Relaxed structures: CdZnS2

A uniaxial stress strained CdZnS2 along [0001]. Positive strain is tensile. Indices refer to the conventional cell of the ordered crystal (P3m1). The atoms and the rest of the lattice relaxed, so that the only stress is the imposed one.

CdZnS2 (P3m1), -1% uniaxial strain along [0001], relaxed in PBEsol (GPAW):
{"group": "P3m1", "cell": {"a": 3.945, "c": 19.36}, "sites": [["Cd", "1b", "1/3", "2/3", 0.1602], ["Cd", "1c", "2/3", "1/3", 0.3391], ["Cd", "1c", "2/3", "1/3", 0.6724], ["S", "1a", 0, 0, 0.1104], ["S", "1a", 0, 0, 0.6225], ["S", "1b", "1/3", "2/3", 0.2886], ["S", "1b", "1/3", "2/3", 0.9561], ["S", "1c", "2/3", "1/3", 0.4681], ["S", "1c", "2/3", "1/3", 0.8014], ["Zn", "1a", 0, 0, 0.5033], ["Zn", "1a", 0, 0, 0.9912], ["Zn", "1b", "1/3", "2/3", 0.8366]]}

CdZnS2 (P3m1), +1% uniaxial strain along [0001], relaxed in PBEsol (GPAW):
{"group": "P3m1", "cell": {"a": 3.92, "c": 19.751}, "sites": [["Cd", "1b", "1/3", "2/3", 0.1611], ["Cd", "1c", "2/3", "1/3", 0.3399], ["Cd", "1c", "2/3", "1/3", 0.6733], ["S", "1a", 0, 0, 0.1095], ["S", "1a", 0, 0, 0.6216], ["S", "1b", "1/3", "2/3", 0.2878], ["S", "1b", "1/3", "2/3", 0.9553], ["S", "1c", "2/3", "1/3", 0.4672], ["S", "1c", "2/3", "1/3", 0.8006], ["Zn", "1a", 0, 0, 0.5041], ["Zn", "1a", 0, 0, 0.992], ["Zn", "1b", "1/3", "2/3", 0.8375]]}

CdZnS2 (P3m1), +2% uniaxial strain along [0001], relaxed in PBEsol (GPAW):
{"group": "P3m1", "cell": {"a": 3.908, "c": 19.947}, "sites": [["Cd", "1b", "1/3", "2/3", 0.1615], ["Cd", "1c", "2/3", "1/3", 0.3403], ["Cd", "1c", "2/3", "1/3", 0.6737], ["S", "1a", 0, 0, 0.1091], ["S", "1a", 0, 0, 0.6212], ["S", "1b", "1/3", "2/3", 0.2874], ["S", "1b", "1/3", "2/3", 0.955], ["S", "1c", "2/3", "1/3", 0.4668], ["S", "1c", "2/3", "1/3", 0.8002], ["Zn", "1a", 0, 0, 0.5044], ["Zn", "1a", 0, 0, 0.9924], ["Zn", "1b", "1/3", "2/3", 0.8379]]}

CdZnS2 (P3m1), +2% uniaxial strain along [0001], other dimensions held, relaxed in PBEsol (GPAW):
{"group": "P3m1", "cell": {"a": 3.932, "c": 19.947}, "sites": [["Cd", "1b", "1/3", "2/3", 0.1613], ["Cd", "1c", "2/3", "1/3", 0.3399], ["Cd", "1c", "2/3", "1/3", 0.6733], ["S", "1a", 0, 0, 0.1095], ["S", "1a", 0, 0, 0.6215], ["S", "1b", "1/3", "2/3", 0.2876], ["S", "1b", "1/3", "2/3", 0.9552], ["S", "1c", "2/3", "1/3", 0.4669], ["S", "1c", "2/3", "1/3", 0.8003], ["Zn", "1a", 0, 0, 0.5043], ["Zn", "1a", 0, 0, 0.9924], ["Zn", "1b", "1/3", "2/3", 0.8378]]}
